Relaxed structures: PtSb2

Biaxial strain was applied to PtSb2 in the (001) plane. Positive strain is tensile. The atoms and the rest of the lattice relaxed, so that the only stress is the imposed one.

PtSb2 (Pa-3), +1% biaxial strain in the (001) plane, relaxed in r2SCAN (VASP):
{"group": "Pbca", "cell": {"a": 6.472, "b": 6.566, "c": 6.566}, "sites": [["Pt", "4a", 0, 0, 0], ["Sb", "8c", 0.1234, 0.6255, 0.8749]]}

PtSb2 (Pa-3), +1% biaxial strain in the (001) plane, relaxed in PBE (VASP):
{"group": "Pbca", "cell": {"a": 6.516, "b": 6.612, "c": 6.612}, "sites": [["Pt", "4a", 0, 0, 0], ["Sb", "8c", 0.1239, 0.6262, 0.8742]]}

PtSb2 (Pa-3), +2% biaxial strain in the (001) plane, relaxed in r2SCAN (VASP):
{"group": "Pbca", "cell": {"a": 6.446, "b": 6.631, "c": 6.631}, "sites": [["Pt", "4a", 0, 0, 0], ["Sb", "8c", 0.1221, 0.6261, 0.8746]]}

PtSb2 (Pa-3), +2% biaxial strain in the (001) plane, relaxed in PBE (VASP):
{"group": "Pbca", "cell": {"a": 6.486, "b": 6.678, "c": 6.678}, "sites": [["Pt", "4a", 0, 0, 0], ["Sb", "8c", 0.1224, 0.6269, 0.8738]]}

PtSb2 (Pa-3), +3% biaxial strain in the (001) plane, relaxed in r2SCAN (VASP):
{"group": "Pbca", "cell": {"a": 6.42, "b": 6.696, "c": 6.696}, "sites": [["Pt", "4a", 0, 0, 0], ["Sb", "8c", 0.1209, 0.6266, 0.8745]]}

PtSb2 (Pa-3), +3% biaxial strain in the (001) plane, relaxed in PBE (VASP):
{"group": "Pbca", "cell": {"a": 6.454, "b": 6.743, "c": 6.743}, "sites": [["Pt", "4a", 0, 0, 0], ["Sb", "8c", 0.1209, 0.6277, 0.8735]]}

PtSb2 (Pa-3), +3% biaxial strain in the (001) plane, other dimensions held, relaxed in r2SCAN (VASP):
{"group": "Pbca", "cell": {"a": 6.501, "b": 6.696, "c": 6.696}, "sites": [["Pt", "4a", 0, 0, 0], ["Sb", "8c", 0.1221, 0.6258, 0.875]]}

PtSb2 (Pa-3), +3% biaxial strain in the (001) plane, other dimensions held, relaxed in PBE (VASP):
{"group": "Pbca", "cell": {"a": 6.547, "b": 6.743, "c": 6.743}, "sites": [["Pt", "4a", 0, 0, 0], ["Sb", "8c", 0.1224, 0.6266, 0.8741]]}
